Relaxed structures: PbF2

In PbF2, one Pb atom in 8 was replaced by Ga or In. All runs used one cell of 24 atoms, in which the atoms and the lattice relaxed.

PbF2 (Pnma), relaxed in PBE (CP2K):
{"group": "Pnma", "cell": {"a": 6.585, "b": 3.962, "c": 7.837}, "sites": [["F", "4c", 0.018, 0.75, 0.3505], ["F", "4c", 0.1415, 0.75, 0.9299], ["Pb", "4c", 0.2435, 0.75, 0.5995]]}

Ga substituting for Pb in PbF2 (Pnma), 1 in 8, spin-polarized, relaxed in PBEsol (VASP) (doubtful):
24
Lattice="-6.3605 3.7907 0.1356 6.3605 3.7907 -0.1356 0.16 -3.7907 -7.6255" pbc="T T T"
F 1.031 -0.67 -7.295
F 1.031 2.562 -7.295
Pb -1.368 -0.923 -6.709
Pb -1.368 2.815 -6.709
F 3.057 0.946 -6.471
F -3.398 0.946 -6.168
F -0.294 0.946 -5.178
F -0.017 4.737 -5.189
Pb 1.771 -0.905 -4.695
Pb 1.771 2.798 -4.695
F 4.203 2.767 -4.403
F -2.158 2.916 -4.267
F -4.117 0.946 -3.313
F 2.595 0.946 -3.237
Pb -1.105 4.737 -2.983
Pb -1.548 0.946 -2.92
F 0.273 -0.708 -2.744
F 0.273 2.6 -2.744
F 3.175 3.271 -1.105
F -3.186 2.412 -0.97
Pb 1.704 0.946 -0.891
F -1.642 4.737 -0.574
Ga 1.907 4.737 -0.557
F -0.733 0.946 -0.465

Ga substituting for Pb in PbF2 (Pnma), 1 in 8, spin-polarized, relaxed in PBE (CP2K):
24
Lattice="-6.658 3.9084 -0.0302 6.658 3.9084 0.0302 -0.035 -3.9084 -7.7994" pbc="T T T"
F 0.948 -0.797 -7.385
F 0.948 2.748 -7.385
Pb -1.504 -0.935 -6.92
Pb -1.504 2.886 -6.92
F 3.031 0.976 -6.493
F -3.743 0.976 -6.416
F -0.521 0.976 -5.376
F -0.188 4.884 -5.285
Pb 1.741 -0.981 -4.711
Pb 1.741 2.932 -4.711
F -2.457 2.973 -4.459
F 4.201 2.886 -4.428
F -4.368 0.976 -3.463
F 2.406 0.976 -3.276
Pb -1.439 4.884 -3.166
Pb -1.684 0.976 -3.078
F 0.014 -0.879 -2.917
F 0.014 2.83 -2.917
F -3.249 2.471 -1.052
F 3.409 3.389 -1.022
Pb 1.772 0.976 -0.717
F -1.524 4.884 -0.596
F -0.696 0.976 -0.528
Ga 2.166 4.884 -0.447

In substituting for Pb in PbF2 (Pnma), 1 in 8, spin-polarized, relaxed in PBEsol (VASP):
24
Lattice="-6.4025 3.8259 -0.0147 6.4025 3.8259 0.0147 -0.0178 -3.8259 -7.6122" pbc="T T T"
F 0.928 -0.855 -7.165
F 0.928 2.768 -7.165
Pb -1.594 -0.932 -6.784
Pb -1.594 2.845 -6.784
F -3.381 0.956 -6.426
F 3.012 0.956 -6.434
F -0.171 4.782 -5.053
F -0.228 0.956 -5.029
Pb 1.568 -0.942 -4.602
Pb 1.568 2.855 -4.602
F -2.348 2.879 -4.331
F 4.055 2.86 -4.316
F 2.302 0.956 -3.258
F -4.238 0.956 -3.23
Pb -1.619 0.956 -2.973
Pb -1.476 4.782 -3.017
F 0.076 -0.872 -2.71
F 0.076 2.785 -2.71
F -3.072 2.698 -1.127
F 3.331 3.041 -1.113
Pb 1.648 0.956 -0.794
In 1.812 4.782 -0.687
F -0.803 0.956 -0.494
F -0.991 4.782 -0.543

In substituting for Pb in PbF2 (Pnma), 1 in 8, spin-polarized, relaxed in PBE (CP2K):
24
Lattice="-6.5981 3.9285 -0.0217 6.5981 3.9285 0.0217 -0.0262 -3.9285 -7.8056" pbc="T T T"
F 0.951 -0.879 -7.324
F 0.951 2.844 -7.324
Pb -1.646 -0.954 -7.001
Pb -1.646 2.918 -7.001
F -3.462 0.982 -6.617
F 3.133 0.982 -6.597
F -0.14 4.911 -5.159
F -0.218 0.982 -5.131
Pb 1.615 -0.968 -4.674
Pb 1.615 2.933 -4.674
F -2.424 2.954 -4.466
F 4.174 2.939 -4.444
F -4.357 0.982 -3.318
F 2.345 0.982 -3.309
Pb -1.664 0.982 -3.101
Pb -1.526 4.911 -3.139
F 0.033 -0.913 -2.812
F 0.033 2.878 -2.812
F -3.191 2.768 -1.132
F 3.407 3.125 -1.111
Pb 1.698 0.982 -0.766
F -1.058 4.911 -0.586
In 1.89 4.911 -0.649
F -0.828 0.982 -0.519
